Relaxed structures: TiCo2B4

One point defect at a time was put into TiCo2B4: B vacancy (3-fold site); Co vacancy. The perfect cell has 35 atoms. Its lattice was held, and the atoms relaxed.

TiCo2B4 (Immm), relaxed in r2SCAN+rVV10:
{"group": "Immm", "cell": {"a": 2.984, "b": 3.061, "c": 12.236}, "sites": [["B", "4i", 0, 0, 0.4267], ["B", "4j", 0, 0.5, 0.1504], ["Co", "4j", 0, 0.5, 0.3142], ["Ti", "2a", 0, 0, 0]]}

A neutral B vacancy (3-fold site) in TiCo2B4 (Immm), 35-atom cell, relaxed in r2SCAN:
34
Lattice="5.9768 -3.0673 0 2.9884 6.1347 0 4.4826 1.5337 6.125" pbc="T T T"
Ti 5.966 -3.049 0.011
Ti 2.999 -0.019 0.011
B 1.509 1.529 0.898
B 4.488 1.536 0.881
B 7.466 1.531 0.881
B 4.468 4.606 0.898
B 4.483 -1.534 1.021
B 5.992 -1.541 1.848
B 5.977 1.534 1.827
B 8.955 1.517 1.84
B 2.999 1.55 1.84
B 5.962 4.609 1.848
Co 7.447 -0.002 2.247
Co 4.507 3.07 2.247
Co 4.49 0.039 2.291
Co 7.464 3.028 2.291
Co 4.483 6.135 2.277
Co 5.982 4.615 3.848
Co 8.96 4.587 3.848
Co 8.97 -1.333 3.862
Co 8.961 1.333 3.862
Co 5.977 1.534 3.85
B 7.437 -0.007 4.245
B 4.516 3.074 4.245
B 7.469 3.038 4.292
B 10.459 3.067 4.283
B 7.473 6.164 4.292
B 8.966 3.007 5.209
B 5.964 3.064 5.232
B 11.953 3.128 5.209
B 8.978 6.138 5.232
Ti 10.458 1.524 6.123
Ti 7.471 4.601 6.104
Ti 10.461 4.611 6.123

A neutral B vacancy (3-fold site) in TiCo2B4 (Immm), 35-atom cell, relaxed in PBEsol:
34
Lattice="5.9559 -3.0454 0 2.9779 6.0907 0 4.4669 1.5227 6.1234" pbc="T T T"
Ti 5.946 -3.027 0.011
Ti 2.988 -0.018 0.011
B 1.504 1.518 0.894
B 4.472 1.525 0.876
B 7.44 1.52 0.876
B 4.452 4.573 0.894
B 4.467 -1.523 1.005
B 5.969 -1.529 1.844
B 2.987 1.539 1.839
B 5.956 1.523 1.826
B 8.924 1.506 1.839
B 5.942 4.574 1.844
Co 7.419 -0.002 2.246
Co 4.493 3.047 2.246
Co 4.474 0.037 2.286
Co 7.438 3.009 2.286
Co 4.467 6.091 2.275
Co 8.938 -1.332 3.864
Co 8.93 1.332 3.864
Co 5.956 1.523 3.853
Co 5.964 4.582 3.852
Co 8.925 4.554 3.852
B 7.416 -0.006 4.252
B 7.445 3.015 4.291
B 10.423 3.045 4.282
B 4.496 3.052 4.252
B 7.445 6.121 4.291
B 5.944 3.042 5.235
B 8.935 2.987 5.213
B 11.911 3.104 5.213
B 8.946 6.094 5.235
Ti 10.422 1.512 6.12
Ti 7.445 4.568 6.104
Ti 10.424 4.579 6.12

A neutral B vacancy (3-fold site) in TiCo2B4 (Immm), 35-atom cell, relaxed in r2SCAN+rVV10:
34
Lattice="5.9673 -3.0612 0 2.9837 6.1223 0 4.4755 1.5306 6.1181" pbc="T T T"
Ti 5.956 -3.042 0.01
Ti 2.995 -0.019 0.01
B 1.506 1.526 0.897
B 4.481 1.533 0.88
B 7.454 1.528 0.88
B 4.461 4.597 0.897
B 4.475 -1.531 1.015
B 5.981 -1.538 1.846
B 2.994 1.547 1.839
B 5.967 1.531 1.826
B 8.941 1.515 1.839
B 5.953 4.599 1.846
Co 7.435 -0.002 2.246
Co 4.5 3.063 2.246
Co 4.483 0.038 2.289
Co 7.452 3.023 2.289
Co 4.475 6.122 2.276
Co 5.967 1.531 3.845
Co 5.972 4.605 3.844
Co 8.946 4.578 3.844
Co 8.955 -1.333 3.858
Co 8.947 1.333 3.858
B 7.427 -0.007 4.242
B 4.507 3.068 4.242
B 7.458 3.032 4.286
B 10.443 3.061 4.277
B 7.46 6.151 4.286
B 8.952 3.001 5.204
B 5.954 3.058 5.227
B 11.934 3.121 5.204
B 8.964 6.126 5.227
Ti 10.441 1.52 6.116
Ti 7.459 4.592 6.097
Ti 10.445 4.602 6.116

A neutral Co vacancy in TiCo2B4 (Immm), 35-atom cell, relaxed in r2SCAN:
34
Lattice="5.9768 -3.0673 0 2.9884 6.1347 0 4.4826 1.5337 6.125" pbc="T T T"
Ti 3.012 3.067 0.02
Ti 5.953 3.068 0.02
B 4.487 -1.524 0.904
B 1.49 1.524 0.904
B 4.483 1.548 0.909
B 7.471 1.534 0.891
B 4.483 4.587 0.909
B 5.977 -1.534 1.838
B 2.981 1.506 1.835
B 5.984 1.516 1.827
B 8.958 1.552 1.827
B 5.985 4.629 1.835
Co 4.475 0.024 2.284
Co 7.496 0.006 2.268
Co 7.446 3.061 2.268
Co 4.49 6.111 2.284
Co 8.959 -1.506 3.848
Co 8.978 1.499 3.834
Co 5.964 1.568 3.834
Co 5.983 4.573 3.848
Co 8.965 4.601 3.846
B 7.476 -0.009 4.283
B 10.448 3.04 4.283
B 4.483 3.067 4.302
B 7.466 3.076 4.283
B 7.482 6.162 4.283
B 8.97 -0.002 5.232
B 5.973 3.07 5.232
B 8.959 3.052 5.228
B 11.954 3.067 5.224
B 8.971 6.15 5.228
Ti 10.457 -1.53 6.123
Ti 7.471 1.534 6.119
Ti 10.462 1.53 6.123

A neutral Co vacancy in TiCo2B4 (Immm), 35-atom cell, relaxed in PBEsol:
34
Lattice="5.9559 -3.0454 0 2.9779 6.0907 0 4.4669 1.5227 6.1234" pbc="T T T"
Ti 2.997 3.045 0.016
Ti 5.937 3.045 0.016
B 4.472 -1.514 0.899
B 1.484 1.514 0.899
B 4.466 1.541 0.905
B 7.445 1.523 0.886
B 4.467 4.55 0.905
B 5.956 -1.523 1.838
B 2.971 1.503 1.835
B 5.961 1.512 1.827
B 8.929 1.533 1.827
B 5.962 4.588 1.835
Co 4.46 0.024 2.279
Co 7.463 0.007 2.266
Co 7.427 3.038 2.266
Co 4.474 6.067 2.279
Co 8.93 -1.491 3.848
Co 8.95 1.486 3.835
Co 5.94 1.559 3.835
Co 5.96 4.536 3.848
Co 8.934 4.568 3.849
B 7.447 -0.004 4.283
B 4.467 3.045 4.295
B 7.442 3.05 4.283
B 10.413 3.02 4.282
B 7.455 6.116 4.282
B 8.937 -0.001 5.238
B 5.953 3.047 5.238
B 8.928 3.031 5.233
B 11.912 3.045 5.225
B 8.939 6.105 5.233
Ti 10.421 -1.521 6.122
Ti 7.445 1.523 6.121
Ti 10.425 1.521 6.122

A neutral Co vacancy in TiCo2B4 (Immm), 35-atom cell, relaxed in r2SCAN+rVV10:
34
Lattice="5.9673 -3.0612 0 2.9837 6.1223 0 4.4755 1.5306 6.1181" pbc="T T T"
Ti 3.006 3.061 0.02
Ti 5.945 3.061 0.02
B 4.48 -1.521 0.902
B 1.487 1.521 0.902
B 4.475 1.547 0.909
B 7.459 1.531 0.89
B 4.476 4.576 0.909
B 5.967 -1.531 1.837
B 2.976 1.505 1.835
B 5.973 1.515 1.827
B 8.945 1.546 1.827
B 5.975 4.617 1.835
Co 4.468 0.024 2.282
Co 7.483 0.006 2.267
Co 7.435 3.055 2.267
Co 4.483 6.099 2.282
Co 8.946 -1.503 3.842
Co 8.964 1.496 3.829
Co 5.954 1.565 3.829
Co 5.973 4.564 3.842
Co 8.951 4.592 3.841
B 7.464 -0.008 4.278
B 10.432 3.035 4.277
B 4.475 3.061 4.291
B 7.454 3.069 4.278
B 7.47 6.149 4.277
B 8.956 -0.002 5.227
B 8.945 3.046 5.223
B 5.963 3.064 5.227
B 11.935 3.061 5.219
B 8.957 6.138 5.223
Ti 10.44 -1.527 6.116
Ti 7.459 1.531 6.113
Ti 10.445 1.527 6.116
